Relaxed structures: GaAlB3N5

Hydrostatic pressure was applied to GaAlB3N5. The atoms and the lattice relaxed at each pressure.

GaAlB3N5 (R3m), relaxed in HSE06 (our DFT code):
{"group": "R3m", "cell": {"a": 2.796, "c": 34.473}, "sites": [["Al", "3a", 0, 0, 0.7944], ["B", "3a", 0, 0, 0.3917], ["B", "3a", 0, 0, 0.6061], ["B", "3a", 0, 0, 0.9989], ["Ga", "3a", 0, 0, 0.2046], ["N", "3a", 0, 0, 0.1496], ["N", "3a", 0, 0, 0.3474], ["N", "3a", 0, 0, 0.5626], ["N", "3a", 0, 0, 0.74], ["N", "3a", 0, 0, 0.9547]]}

GaAlB3N5 (R3m), relaxed in LDA (VASP):
{"group": "R3m", "cell": {"a": 2.781, "c": 34.356}, "sites": [["Al", "3a", 0, 0, 0.7944], ["B", "3a", 0, 0, 0.3917], ["B", "3a", 0, 0, 0.6061], ["B", "3a", 0, 0, 0.9989], ["Ga", "3a", 0, 0, 0.2045], ["N", "3a", 0, 0, 0.1498], ["N", "3a", 0, 0, 0.3473], ["N", "3a", 0, 0, 0.5626], ["N", "3a", 0, 0, 0.7399], ["N", "3a", 0, 0, 0.9547]]}

GaAlB3N5 (R3m), relaxed in BEEF-vdW (VASP):
{"group": "R3m", "cell": {"a": 2.826, "c": 34.784}, "sites": [["Al", "3a", 0, 0, 0.2056], ["B", "3a", 0, 0, 0.0011], ["B", "3a", 0, 0, 0.3939], ["B", "3a", 0, 0, 0.6084], ["Ga", "3a", 0, 0, 0.7954], ["N", "3a", 0, 0, 0.0452], ["N", "3a", 0, 0, 0.2599], ["N", "3a", 0, 0, 0.4373], ["N", "3a", 0, 0, 0.6526], ["N", "3a", 0, 0, 0.8506]]}

GaAlB3N5 (R3m), relaxed in BLYP+D3 (SIESTA):
{"group": "R3m", "cell": {"a": 2.842, "c": 34.935}, "sites": [["Al", "3a", 0, 0, 0.2054], ["B", "3a", 0, 0, 0.001], ["B", "3a", 0, 0, 0.394], ["B", "3a", 0, 0, 0.608], ["Ga", "3a", 0, 0, 0.7956], ["N", "3a", 0, 0, 0.0453], ["N", "3a", 0, 0, 0.2595], ["N", "3a", 0, 0, 0.4377], ["N", "3a", 0, 0, 0.6524], ["N", "3a", 0, 0, 0.8508]]}

GaAlB3N5 (R3m), at 5 GPa, relaxed in HSE06 (our DFT code):
{"group": "R3m", "cell": {"a": 2.779, "c": 34.317}, "sites": [["Al", "3a", 0, 0, 0.2057], ["B", "3a", 0, 0, 0.001], ["B", "3a", 0, 0, 0.3938], ["B", "3a", 0, 0, 0.6083], ["Ga", "3a", 0, 0, 0.7955], ["N", "3a", 0, 0, 0.0453], ["N", "3a", 0, 0, 0.26], ["N", "3a", 0, 0, 0.4374], ["N", "3a", 0, 0, 0.6526], ["N", "3a", 0, 0, 0.8504]]}

GaAlB3N5 (R3m), at 5 GPa, relaxed in LDA (VASP):
{"group": "R3m", "cell": {"a": 2.764, "c": 34.203}, "sites": [["Al", "3a", 0, 0, 0.2057], ["B", "3a", 0, 0, 0.001], ["B", "3a", 0, 0, 0.3938], ["B", "3a", 0, 0, 0.6083], ["Ga", "3a", 0, 0, 0.7956], ["N", "3a", 0, 0, 0.0453], ["N", "3a", 0, 0, 0.2602], ["N", "3a", 0, 0, 0.4373], ["N", "3a", 0, 0, 0.6527], ["N", "3a", 0, 0, 0.8502]]}

GaAlB3N5 (R3m), at 5 GPa, relaxed in BEEF-vdW (VASP):
{"group": "R3m", "cell": {"a": 2.806, "c": 34.612}, "sites": [["Al", "3a", 0, 0, 0.2057], ["B", "3a", 0, 0, 0.001], ["B", "3a", 0, 0, 0.3938], ["B", "3a", 0, 0, 0.6083], ["Ga", "3a", 0, 0, 0.7955], ["N", "3a", 0, 0, 0.0452], ["N", "3a", 0, 0, 0.26], ["N", "3a", 0, 0, 0.4372], ["N", "3a", 0, 0, 0.6526], ["N", "3a", 0, 0, 0.8506]]}

GaAlB3N5 (R3m), at 10 GPa, relaxed in HSE06 (our DFT code):
{"group": "R3m", "cell": {"a": 2.762, "c": 34.172}, "sites": [["Al", "3a", 0, 0, 0.2058], ["B", "3a", 0, 0, 0.0009], ["B", "3a", 0, 0, 0.3937], ["B", "3a", 0, 0, 0.6083], ["Ga", "3a", 0, 0, 0.7956], ["N", "3a", 0, 0, 0.0453], ["N", "3a", 0, 0, 0.2601], ["N", "3a", 0, 0, 0.4373], ["N", "3a", 0, 0, 0.6526], ["N", "3a", 0, 0, 0.8504]]}

GaAlB3N5 (R3m), at 10 GPa, relaxed in LDA (VASP):
{"group": "R3m", "cell": {"a": 2.747, "c": 34.06}, "sites": [["Al", "3a", 0, 0, 0.2058], ["B", "3a", 0, 0, 0.0009], ["B", "3a", 0, 0, 0.3937], ["B", "3a", 0, 0, 0.6082], ["Ga", "3a", 0, 0, 0.7957], ["N", "3a", 0, 0, 0.0453], ["N", "3a", 0, 0, 0.2602], ["N", "3a", 0, 0, 0.4372], ["N", "3a", 0, 0, 0.6527], ["N", "3a", 0, 0, 0.8502]]}

GaAlB3N5 (R3m), at 10 GPa, relaxed in BEEF-vdW (VASP):
{"group": "R3m", "cell": {"a": 2.787, "c": 34.452}, "sites": [["Al", "3a", 0, 0, 0.2059], ["B", "3a", 0, 0, 0.001], ["B", "3a", 0, 0, 0.3937], ["B", "3a", 0, 0, 0.6083], ["Ga", "3a", 0, 0, 0.7956], ["N", "3a", 0, 0, 0.0452], ["N", "3a", 0, 0, 0.26], ["N", "3a", 0, 0, 0.4371], ["N", "3a", 0, 0, 0.6526], ["N", "3a", 0, 0, 0.8506]]}

GaAlB3N5 (R3m), at 20 GPa, relaxed in HSE06 (our DFT code):
{"group": "R3m", "cell": {"a": 2.732, "c": 33.907}, "sites": [["Al", "3a", 0, 0, 0.794], ["B", "3a", 0, 0, 0.3918], ["B", "3a", 0, 0, 0.6065], ["B", "3a", 0, 0, 0.9992], ["Ga", "3a", 0, 0, 0.2042], ["N", "3a", 0, 0, 0.1496], ["N", "3a", 0, 0, 0.3473], ["N", "3a", 0, 0, 0.5628], ["N", "3a", 0, 0, 0.7399], ["N", "3a", 0, 0, 0.9548]]}

GaAlB3N5 (R3m), at 20 GPa, relaxed in LDA (VASP):
{"group": "R3m", "cell": {"a": 2.717, "c": 33.799}, "sites": [["Al", "3a", 0, 0, 0.2061], ["B", "3a", 0, 0, 0.0008], ["B", "3a", 0, 0, 0.3935], ["B", "3a", 0, 0, 0.6082], ["Ga", "3a", 0, 0, 0.7959], ["N", "3a", 0, 0, 0.0452], ["N", "3a", 0, 0, 0.2603], ["N", "3a", 0, 0, 0.4371], ["N", "3a", 0, 0, 0.6527], ["N", "3a", 0, 0, 0.8502]]}

GaAlB3N5 (R3m), at 20 GPa, relaxed in BEEF-vdW (VASP):
{"group": "R3m", "cell": {"a": 2.754, "c": 34.162}, "sites": [["Al", "3a", 0, 0, 0.7939], ["B", "3a", 0, 0, 0.3918], ["B", "3a", 0, 0, 0.6065], ["B", "3a", 0, 0, 0.9992], ["Ga", "3a", 0, 0, 0.2041], ["N", "3a", 0, 0, 0.1494], ["N", "3a", 0, 0, 0.3474], ["N", "3a", 0, 0, 0.563], ["N", "3a", 0, 0, 0.7399], ["N", "3a", 0, 0, 0.9549]]}

GaAlB3N5 (R3m), at 20 GPa, relaxed in BLYP+D3 (SIESTA):
{"group": "R3m", "cell": {"a": 2.771, "c": 34.28}, "sites": [["Al", "3a", 0, 0, 0.7942], ["B", "3a", 0, 0, 0.3921], ["B", "3a", 0, 0, 0.6063], ["B", "3a", 0, 0, 0.9992], ["Ga", "3a", 0, 0, 0.204], ["N", "3a", 0, 0, 0.1491], ["N", "3a", 0, 0, 0.3475], ["N", "3a", 0, 0, 0.5625], ["N", "3a", 0, 0, 0.7403], ["N", "3a", 0, 0, 0.9547]]}
